Sr3GeO4 (Amm2)

This crystal was modelled from PbO (Pbcm) by replacing 75% of the Pb by Sr in an ordered pattern, then replacing Pb by Ge.

Structure relaxed by HSE06 in our DFT code. Also run on that structure: RPA@r2SCAN (VASP). Relaxed separately: r2SCAN (our DFT code).

Computing times, on virtual CPUs of a shared Intel Xeon server
Method | k-points | One run
HSE06 (our DFT code) | 5×5×5 | 2.5 min on 2 CPUs
r2SCAN (our DFT code) | 5×5×5 | 75 s on 1 CPU
N12-SX (VASP) | 3×3×3 | not given
G0W0@PBE (VASP) | 4×4×4 | not given
evGW0@r2SCAN (VASP) | 2×2×2 | not given
RPA@r2SCAN (VASP) | n/a | not given
One run is the wall time to compute the 8-atom cell from scratch, at fixed geometry with those k-points, plus any analysis of its bands, orbitals and charges, which differs between methods. Semilocal runs correct the energies, forces and stresses of N12-SX (VASP) for a coarse k-mesh, and a single run's time leaves them out. The RPA's time for a cell covers about twenty starts of its program, on the primitive cell and several k-meshes, which count as one run.

A machine-learned potential finds that this structure, once disturbed, distorts and gains at least 48 meV per atom. The RPA's numerical error is about 5 meV per atom in a crystal with a clear gap and 15 in one without, or at times three times that, so it doesn't resolve smaller differences.

The crystal is orthorhombic (Amm2). Its primitive cell in JSON:
{"lattice_angstrom": [[-5.1124, 0.0693, 0.0], [0.0854, -5.1122, 0.0], [0.0, 0.0, 5.0034]], "species": ["O", "O", "O", "O", "Sr", "Sr", "Sr", "Ge"], "fractional": [[0.1348, 0.004, 0.25], [0.7717, 0.0217, 0.75], [0.2676, 0.5176, 0.75], [0.754, 0.3848, 0.25], [0.2655, 0.5155, 0.25], [0.7656, 0.5144, 0.75], [0.2644, 0.0156, 0.75], [0.7763, 0.0263, 0.25]]}

Method | Band gap (eV) | Formation energy (eV/atom) | Volume per atom (Å³) | Harmonic-mean hole mass (m_e)
HSE06 | 3.04 | −2.392 | 16.34 | n/a
r2SCAN | 2.48 | −2.581 | 16.36 | 0.63
RPA@r2SCAN | n/a | −2.624 | n/a | n/a

The self-consistent evGW0@r2SCAN in the program VASP gives a band gap of 3.57 eV. VdW-DF2 in the program VASP disagrees on the volume per atom, giving 17.73 Å³.

At 0 K, HSE06 finds it unstable, with imaginary vibration at the zone centre (down to 302i cm⁻¹).